Hg7Se2Te5 (Cm)

This crystal was derived from Hg7S2Te5 (Cm; itself made from HgTe by substitution) by replacing S by Se.

How was it computed?
r2SCAN: meta-GGA DFT (VASP), gave the structure
LDA: plane-wave DFT (VASP), relaxed for itself
MACE-MPA-0+D3(BJ): machine-learned potential, relaxed for itself

Computing times, on virtual CPUs of a shared server
Method | k-points | One run
r2SCAN (VASP) | 6×6×3 | 2.4 min on 16 CPUs
LDA (VASP) | 6×6×3 | 2.5 min on 6 CPUs
SCAN (VASP) | 6×6×3 | 6.3 min on 8 CPUs
HSE03 (VASP) | 3×3×2 | 9 min on 16 CPUs
MACE-MPA-0+D3(BJ) | n/a | under 1 s on 1 CPU
One run is the wall time to compute the 14-atom cell from scratch, at fixed geometry with those k-points, plus any analysis of its bands, orbitals and charges, which differs between methods.

Where are the atoms?
data_Hg7Se2Te5
_symmetry_space_group_name_H-M 'Cm'
_symmetry_Int_Tables_number 8
_cell_length_a 19.851
_cell_length_b 4.583
_cell_length_c 11.2
_cell_angle_alpha 90
_cell_angle_beta 111.81
_cell_angle_gamma 90
loop_
_atom_site_label
_atom_site_fract_x
_atom_site_fract_y
_atom_site_fract_z
Se1 0.7138 0 0.3879
Se2 0.286 0 0.1169
Te1 0.4222 0 0.5321
Te2 0.5772 0 0.9625
Te3 0.8551 0 0.8279
Te4 0.0011 0 0.2479
Te5 0.1453 0 0.6743
Hg1 0.0025 0 0.9953
Hg2 0.1484 0 0.4224
Hg3 0.2846 0 0.8769
Hg4 0.4263 0 0.2813
Hg5 0.5686 0 0.7024
Hg6 0.7206 0 0.1511
Hg7 0.8484 0 0.5709

What does the calculation predict?
Formation energy (eV/atom): r2SCAN gives −0.201, LDA gives −0.149, MACE-MPA-0+D3(BJ) gives −0.118
Volume per atom (Å³): r2SCAN gives 33.79, LDA gives 31.96, MACE-MPA-0+D3(BJ) gives 33.73
Bulk modulus (GPa): MACE-MPA-0+D3(BJ) gives 39

It has no band gap in r2SCAN.

What is known of its stability?
At 0 K, MACE-MPA-0+D3(BJ) finds no imaginary vibration in a supercell of 28 atoms.